Relaxed structures: La3AlO

Films of La3AlO with (100) faces were cut to different thicknesses. Each has the bulk's composition, and bare surfaces. Indices refer to the conventional cell of the ordered crystal (Cmcm). The in-plane lattice was held at the bulk's, and all atoms relaxed.

La3AlO (Cmcm), relaxed in PBEsol:
{"group": "Cmcm", "cell": {"a": 3.785, "b": 12.83, "c": 10.154}, "sites": [["Al", "4c", 0, 0.2569, 0.25], ["La", "4c", 0, 0.0414, 0.75], ["La", "8f", 0, 0.3726, 0.5443], ["O", "4a", 0, 0, 0]]}

The (100) surface of La3AlO (Cmcm), 3.8 Å film, relaxed in r2SCAN:
20
Lattice="13.0558 0 0 0 10.2369 0 0 0 14.8925" pbc="T T F"
La 1.915 -0.001 6.049
La 11.141 0.001 6.049
La 1.915 5.119 6.049
La 11.141 5.118 6.049
La 6.528 2.559 6.828
La 6.528 7.678 6.828
O 0 0 7.275
O 0 5.118 7.275
Al 3.265 2.559 7.446
Al 9.793 2.559 7.447
Al 3.263 7.678 7.447
Al 9.791 7.678 7.446
O 6.528 0 7.618
O 6.528 5.118 7.618
La 0 2.559 8.065
La 0 7.678 8.065
La 4.613 0.001 8.843
La 8.443 -0.001 8.843
La 4.613 5.118 8.843
La 8.443 5.119 8.843

The (100) surface of La3AlO (Cmcm), 3.8 Å film, relaxed in PBEsol:
20
Lattice="12.8296 0 0 0 10.154 0 0 0 14.8925" pbc="T T F"
La 1.905 0 6.132
La 10.924 0 6.132
La 1.905 5.077 6.132
La 10.924 5.077 6.132
La 6.415 2.539 6.766
La 6.415 7.616 6.766
O 0 0 7.326
O 0 5.077 7.326
Al 3.209 2.539 7.446
Al 9.623 2.539 7.446
Al 3.206 7.616 7.446
Al 9.621 7.616 7.446
O 6.415 0 7.567
O 6.415 5.077 7.567
La 0 2.539 8.127
La 0 7.616 8.127
La 4.509 0 8.761
La 8.32 0 8.761
La 4.509 5.077 8.761
La 8.32 5.077 8.761

The (100) surface of La3AlO (Cmcm), 5.7 Å film, relaxed in r2SCAN:
30
Lattice="13.0558 0 0 0 10.2369 0 0 0 16.7849" pbc="T T F"
La 6.6 2.559 6.374
La 6.456 7.678 6.374
La 11.405 0.341 6.545
La 11.405 4.778 6.545
La 1.651 5.459 6.545
La 1.651 9.896 6.545
O 6.528 0 6.79
O 6.528 5.118 6.79
Al 3.285 2.559 6.908
Al 9.771 7.678 6.908
O 0 0 8.392
La 4.754 0.151 8.392
La 0.53 2.559 8.392
Al 9.979 2.559 8.392
La 4.754 4.967 8.392
O 0 5.118 8.392
La 8.302 5.27 8.392
Al 3.076 7.678 8.392
La 12.526 7.678 8.392
La 8.302 10.086 8.392
Al 3.285 2.559 9.877
Al 9.771 7.678 9.877
O 6.528 0 9.995
O 6.528 5.118 9.995
La 11.405 0.341 10.24
La 11.405 4.778 10.24
La 1.651 5.459 10.24
La 1.651 9.896 10.24
La 6.6 2.559 10.411
La 6.456 7.678 10.411

The (100) surface of La3AlO (Cmcm), 5.7 Å film, relaxed in PBEsol:
30
Lattice="12.8296 0 0 0 10.154 0 0 0 16.7849" pbc="T T F"
La 6.522 2.539 6.43
La 6.307 7.616 6.43
La 11.206 0.319 6.588
La 11.206 4.758 6.588
La 1.624 5.396 6.588
La 1.624 9.835 6.588
O 6.415 0 6.77
O 6.415 5.077 6.77
Al 3.176 2.539 6.949
Al 9.654 7.616 6.949
O 0 0 8.392
La 4.679 0.172 8.392
La 0.382 2.539 8.392
Al 9.756 2.539 8.392
La 4.679 4.905 8.392
O 0 5.077 8.392
La 8.15 5.249 8.392
Al 3.074 7.616 8.392
La 12.447 7.616 8.392
La 8.15 9.982 8.392
Al 3.176 2.539 9.836
Al 9.654 7.616 9.836
O 6.415 0 10.015
O 6.415 5.077 10.015
La 11.206 0.319 10.196
La 11.206 4.758 10.196
La 1.624 5.396 10.196
La 1.624 9.835 10.196
La 6.522 2.539 10.354
La 6.307 7.616 10.354

The (100) surface of La3AlO (Cmcm), 7.6 Å film, relaxed in r2SCAN:
40
Lattice="13.0558 0 0 0 10.2369 0 0 0 18.6774" pbc="T T F"
La 1.807 0 6.318
La 11.249 0 6.318
La 1.807 5.118 6.318
La 11.249 5.119 6.318
La 6.528 2.559 6.59
La 6.528 7.678 6.59
O 6.528 0 6.913
O 6.528 5.118 6.913
Al 3.169 2.559 7.862
Al 9.887 2.559 7.862
Al 3.169 7.678 7.862
Al 9.887 7.678 7.862
O 0 0 7.957
O 0 5.118 7.957
La 0 2.559 8.194
La 0 7.678 8.194
La 4.846 0 8.641
La 8.21 0 8.641
La 4.846 5.119 8.641
La 8.21 5.118 8.641
La 1.682 0 10.037
La 11.373 0 10.037
La 1.682 5.118 10.037
La 11.373 5.119 10.037
La 6.528 2.559 10.483
La 6.528 7.678 10.483
O 6.528 0 10.72
O 6.528 5.118 10.72
Al 3.359 2.559 10.816
Al 9.697 2.559 10.815
Al 3.359 7.678 10.815
Al 9.697 7.678 10.816
O 0 0 11.765
O 0 5.118 11.765
La 0 2.559 12.088
La 0 7.678 12.088
La 4.721 0 12.359
La 8.335 0 12.359
La 4.721 5.119 12.359
La 8.335 5.118 12.359

The (100) surface of La3AlO (Cmcm), 7.6 Å film, relaxed in PBEsol:
40
Lattice="12.8296 0 0 0 10.154 0 0 0 18.6774" pbc="T T F"
La 1.717 -0.001 6.446
La 11.113 0.001 6.446
La 1.717 5.078 6.446
La 11.113 5.076 6.446
La 6.415 2.539 6.632
La 6.414 7.616 6.632
O 6.415 0 6.894
O 6.415 5.077 6.894
Al 3.116 2.539 7.893
Al 9.714 2.539 7.896
Al 3.116 7.616 7.896
Al 9.714 7.616 7.893
O 0 0 8.144
O 0 5.077 8.144
La 0 2.539 8.371
La 0 7.616 8.371
La 4.729 0.001 8.58
La 8.101 -0.001 8.58
La 4.729 5.076 8.58
La 8.101 5.078 8.58
La 1.686 -0.001 10.098
La 11.144 0.001 10.098
La 1.686 5.078 10.098
La 11.144 5.076 10.098
La 6.415 2.539 10.307
La 6.414 7.616 10.307
O 6.415 0 10.533
O 6.415 5.077 10.533
Al 3.299 2.539 10.782
Al 9.531 2.539 10.784
Al 3.299 7.616 10.784
Al 9.531 7.616 10.782
O 0 0 11.784
O 0 5.077 11.784
La 0.001 2.539 12.046
La -0.001 7.616 12.046
La 4.698 0.001 12.231
La 8.131 -0.001 12.231
La 4.698 5.076 12.231
La 8.131 5.078 12.231
